Computed properties of TiSnS2Se2 (Cm)

The starting structure is that of SnSe2 (P-3m1), with 1/2 of the Se replaced by S and 1/2 of the Sn replaced by Ti in one ordered arrangement.

How was it computed?
PBE+D3(BJ): plane-wave DFT (VASP), gave the structure

Computing times, on virtual CPUs of a shared server
Method | k-points | One run
PBE+D3(BJ) (VASP) | 11×11×7 | 2.6 min on 6 CPUs
One run is the wall time to compute the 6-atom cell from scratch, at fixed geometry with those k-points, plus any analysis of its bands, orbitals and charges, which differs between methods.

The density of states is a broadened average over interpolated bands, and can be 20% or more from the value at the Fermi level itself. The formation energy's elemental references include the S8 molecule.

Where are the atoms?
The crystal is monoclinic (Cm). Its primitive cell in extended XYZ format, in Å:
6
Lattice="6.6749 -1.7736 -0.1826 6.6749 1.7736 -0.1826 -2.9282 0 5.7293" pbc="T T T"
S 2.982 0 3.885
S 11.053 0 0.901
Ti 4.991 0 2.567
Se 7.46 0 1.7
Se -0.543 0 4.361
Sn -2.817 0 5.726

What does the calculation predict?
Property | PBE+D3(BJ)
Formation energy (eV/atom) | −0.783
Volume per atom (Å³) | 22.29
Density of states at E_F (states/eV per atom) | 0.24

It has no band gap in PBE+D3(BJ), and the states at the Fermi level are mainly Se p and Ti d.